Relaxed structures: ScZrCoGe2

One point defect at a time was put into ScZrCoGe2: Co-on-Sc antisite; Zr interstitial. The perfect cell has 30 atoms. Its lattice was held, and the atoms relaxed.

ScZrCoGe2 (C2/m), relaxed in PBEsol:
{"group": "C2/m", "cell": {"a": 9.938, "b": 3.938, "c": 9.477, "beta": 118.13}, "sites": [["Co", "4i", 0.2214, 0.5, 0.3719], ["Ge", "4i", 0.0185, 0.5, 0.872], ["Ge", "4i", 0.147, 0.5, 0.5746], ["Sc", "4i", 0.0027, 0, 0.3307], ["Zr", "4i", 0.1827, 0, 0.1004]]}

A neutral Co-on-Sc antisite in ScZrCoGe2 (C2/m), 30-atom cell, spin-polarized, relaxed in r2SCAN:
30
Lattice="-5.0092 -5.9497 0.0084 -5.0092 5.9497 0.0084 4.5335 0 -8.4187" pbc="T T T"
Zr 0.917 -1.972 -7.562
Zr 0.917 1.972 -7.562
Zr -4.129 0 -7.5
Ge -1.244 0 -7.372
Ge -1.254 -4.035 -7.274
Ge -1.254 4.035 -7.274
Co 2.921 0 -5.711
Sc -1.935 -1.965 -5.643
Sc -1.935 1.965 -5.643
Co -4.933 -1.958 -5.286
Co 0.085 0 -5.335
Co -4.933 1.958 -5.286
Ge -3.878 -3.966 -4.818
Ge -3.854 0 -4.78
Ge -3.878 3.966 -4.818
Ge -1.582 -3.973 -3.613
Ge -1.575 0 -3.605
Ge -1.582 3.973 -3.613
Co -0.539 -1.981 -3.107
Co -5.561 0 -3.13
Co -0.539 1.981 -3.107
Sc -3.524 -2.006 -2.765
Sc -8.479 0 -2.804
Sc -3.524 2.006 -2.765
Ge -4.267 0 -1.076
Ge -4.26 -3.974 -1.04
Ge -4.26 3.974 -1.04
Zr -1.383 0 -0.864
Zr -6.404 -2.02 -0.817
Zr -6.404 2.02 -0.817

A neutral Co-on-Sc antisite in ScZrCoGe2 (C2/m), 30-atom cell, spin-polarized, relaxed in PBEsol:
30
Lattice="-4.969 -5.9063 -0.0042 -4.969 5.9063 -0.0042 4.4762 0 -8.3538" pbc="T T T"
Zr 0.863 -1.936 -7.508
Zr -4.143 0 -7.458
Zr 0.863 1.936 -7.508
Ge -1.287 0 -7.344
Ge -1.294 -4.024 -7.198
Ge -1.294 4.024 -7.198
Sc -1.917 -1.945 -5.598
Co 2.911 0 -5.645
Sc -1.917 1.945 -5.598
Co 0.063 0 -5.323
Co -4.916 -1.942 -5.24
Co -4.916 1.942 -5.24
Ge -3.835 -3.951 -4.817
Ge -3.807 0 -4.777
Ge -3.835 3.951 -4.817
Ge -1.597 -3.958 -3.59
Ge -1.557 0 -3.571
Ge -1.597 3.958 -3.59
Co -5.491 0 -3.175
Co -0.525 -1.983 -3.095
Co -0.525 1.983 -3.095
Sc -3.493 -2.003 -2.77
Sc 1.491 0 -2.795
Sc -3.493 2.003 -2.77
Ge -4.242 0 -1.112
Ge -4.224 -3.947 -1.035
Ge -4.224 3.947 -1.035
Zr -1.377 0 -0.854
Zr -6.338 -2.027 -0.835
Zr -6.338 2.027 -0.835

A neutral Zr interstitial in ScZrCoGe2 (C2/m), 30-atom cell, relaxed in r2SCAN:
31
Lattice="-5.0092 -5.9497 0.0084 -5.0092 5.9497 0.0084 4.5335 0 -8.4187" pbc="T T T"
Zr -4.145 -0.038 -7.579
Zr 0.864 2.022 -7.588
Zr 0.762 -1.983 -7.353
Ge -1.227 3.966 -7.281
Ge -1.244 -3.906 -7.183
Ge -1.244 -0.061 -7.183
Sc -2.073 -1.983 -5.576
Sc -6.967 0.016 -5.592
Sc -1.958 1.967 -5.6
Co -4.984 -1.983 -5.323
Co 0.047 -0.066 -5.215
Co -4.962 2.049 -5.206
Ge -3.934 -4.015 -4.881
Ge -3.934 0.048 -4.881
Ge -3.781 3.966 -4.759
Ge -1.653 -3.928 -3.567
Ge -1.653 -0.038 -3.567
Ge -1.631 3.966 -3.542
Co -0.492 -1.983 -3.231
Sc -3.897 -1.983 -3.071
Co -5.589 0.035 -3.109
Co -0.58 1.948 -3.118
Sc 1.431 0.019 -2.789
Sc -3.578 1.964 -2.78
Zr -1.907 -1.983 -1.218
Ge -4.057 -3.873 -1.062
Ge -4.057 -0.094 -1.062
Ge -4.105 3.966 -1.101
Zr -1.342 0.587 -0.877
Zr -6.351 1.397 -0.869
Zr -6.362 -1.983 -0.803

A neutral Zr interstitial in ScZrCoGe2 (C2/m), 30-atom cell, relaxed in PBEsol:
31
Lattice="-4.969 -5.9063 -0.0042 -4.969 5.9063 -0.0042 4.4762 0 -8.3538" pbc="T T T"
Zr -4.117 -0.03 -7.537
Zr 0.852 1.999 -7.533
Zr 0.745 -1.969 -7.295
Ge -1.238 3.938 -7.275
Ge -1.249 -3.876 -7.152
Ge -1.249 -0.062 -7.152
Sc -6.915 0.012 -5.578
Sc -1.946 1.956 -5.574
Sc -2.071 -1.969 -5.548
Co -4.952 -1.969 -5.334
Co 0.034 -0.074 -5.193
Co -4.935 2.043 -5.198
Ge -3.913 -3.991 -4.86
Ge -3.913 0.053 -4.86
Ge -3.747 3.938 -4.731
Ge -1.659 -3.898 -3.549
Ge -1.659 -0.039 -3.549
Ge -1.621 3.938 -3.52
Co -0.489 -1.969 -3.191
Sc -3.884 -1.969 -3.075
Co -5.547 0.041 -3.078
Co -0.578 1.928 -3.074
Sc 1.421 0.02 -2.761
Sc -3.548 1.948 -2.765
Zr -1.952 -1.969 -1.23
Ge -4.044 -3.845 -1.059
Ge -4.044 -0.093 -1.059
Ge -4.097 3.938 -1.096
Zr -1.326 0.554 -0.864
Zr -6.295 1.415 -0.869
Zr -6.307 -1.969 -0.813
